Relaxed structures: Ag2CuAl3

In Ag2CuAl3, one Al atom in 12 (next to 3 Ag and 9 Al) was replaced by Zn, Ga or In. All runs used one cell of 24 atoms, in which the atoms and the lattice relaxed.

Zn substituting for Al (next to 3 Ag and 9 Al) in Ag2CuAl3 (P3m1), 1 in 12, relaxed in PBE (VASP):
{"group": "P3m1", "cell": {"a": 5.814, "c": 13.077}, "sites": [["Ag", "1b", "1/3", "2/3", 0.4869], ["Ag", "1c", "2/3", "1/3", 0.6745], ["Ag", "3d", 0.1665, 0.333, 0.6741], ["Ag", "3d", 0.3334, 0.1667, 0.4873], ["Al", "1a", 0, 0, 0.3167], ["Al", "1b", "1/3", "2/3", 0.0141], ["Al", "3d", 0.3342, 0.1671, 0.0142], ["Al", "3d", 0.5, 0, 0.8416], ["Al", "3d", 0.5001, 0.0002, 0.3165], ["Cu", "1c", "2/3", "1/3", 0.1652], ["Cu", "3d", 0.1667, 0.3335, 0.1651], ["Zn", "1a", 0, 0, 0.8463]]}

Ga substituting for Al (next to 3 Ag and 9 Al) in Ag2CuAl3 (P3m1), 1 in 12, relaxed in PBE (VASP):
{"group": "P3m1", "cell": {"a": 5.825, "c": 13.089}, "sites": [["Ag", "1b", "1/3", "2/3", 0.4861], ["Ag", "1c", "2/3", "1/3", 0.6745], ["Ag", "3d", 0.1673, 0.3346, 0.6727], ["Ag", "3d", 0.3334, 0.1667, 0.4868], ["Al", "1a", 0, 0, 0.3166], ["Al", "1b", "1/3", "2/3", 0.0148], ["Al", "3d", 0.3362, 0.1681, 0.0161], ["Al", "3d", 0.5001, 0.0003, 0.8412], ["Al", "3d", 0.5002, 0.0004, 0.3167], ["Cu", "1c", "2/3", "1/3", 0.1663], ["Cu", "3d", 0.1671, 0.3342, 0.1654], ["Ga", "1a", 0, 0, 0.8449]]}

In substituting for Al (next to 3 Ag and 9 Al) in Ag2CuAl3 (P3m1), 1 in 12, relaxed in PBE (VASP):
{"group": "P3m1", "cell": {"a": 5.874, "c": 13.15}, "sites": [["Ag", "1b", "1/3", "2/3", 0.4834], ["Ag", "1c", "2/3", "1/3", 0.675], ["Ag", "3d", 0.1694, 0.3388, 0.6676], ["Ag", "3d", 0.3339, 0.167, 0.4855], ["Al", "1a", 0, 0, 0.3156], ["Al", "1b", "1/3", "2/3", 0.0148], ["Al", "3d", 0.0003, 0.5002, 0.8417], ["Al", "3d", 0.0004, 0.5002, 0.3172], ["Al", "3d", 0.3418, 0.1709, 0.0209], ["Cu", "1c", "2/3", "1/3", 0.17], ["Cu", "3d", 0.1689, 0.3379, 0.1665], ["In", "1a", 0, 0, 0.8428]]}
